Al3GaS6 (P1)

Al3GaS6 was modelled from Ga2S3 (Cc) by replacing 75% of the Ga by Al in an ordered pattern.

How was it computed?
Structure relaxed by r2SCAN in our DFT code. Also run on that structure: the hybrid HSE06 (VASP). Relaxed separately: PBEsol (our DFT code).

Computing times, on virtual CPUs of a shared AMD EPYC server
Method | k-points | One run
r2SCAN (our DFT code) | 5×5×4 | 97 s on 1 CPU
PBEsol (our DFT code) | 5×5×4 | 53 s on 1 CPU
r2SCAN+D3(BJ)-ATM (our DFT code) | 5×5×4 | 57 s on 1 CPU
HSE06 (VASP) | 3×3×2 | not given
One run is the wall time to compute the 10-atom cell from scratch, at fixed geometry with those k-points, plus any analysis of its bands, orbitals and charges, which differs between methods.

The formation energy's elemental references include the S8 molecule.

Where are the atoms?
The crystal is triclinic (P1). Its primitive cell in POSCAR format:
Al3GaS6
1.0
5.6342 -3.23 0.0058
5.6362 3.2335 0.0067
-3.6804 -0.0003 6.0133
S Al Ga
6 3 1
Direct
0.6249 0.4448 0.109
0.446 0.6198 0.6079
0.1078 0.2923 0.6286
0.2885 0.105 0.1245
0.9427 0.7823 0.1164
0.7814 0.9434 0.6205
0.9323 0.0663 0.0022
0.7533 0.5623 0.4901
0.5617 0.7538 0.9894
0.0656 0.9343 0.5018

Al has 4 S at 2.18 to 2.31 Å; Ga has 4 S at 2.20 to 2.33 Å.

What does the calculation predict?
Property | Method and value
Band gap (eV) | r2SCAN gives 2.90, HSE06 gives 3.56, PBEsol gives 2.30
Formation energy (eV/atom) | r2SCAN gives −1.160, PBEsol gives −0.971
Volume per atom (Å³) | r2SCAN gives 21.92, PBEsol gives 21.30
Mean static permittivity | r2SCAN gives 8.2, PBEsol gives 9.4
Bulk modulus (GPa) | PBEsol gives 34
Harmonic-mean electron mass (m_e) | PBEsol gives 0.356

In r2SCAN the gap is nearly direct; the valence edge is mainly S p.

What is known of its stability?
At 0 K, r2SCAN finds no imaginary vibration at the zone centre.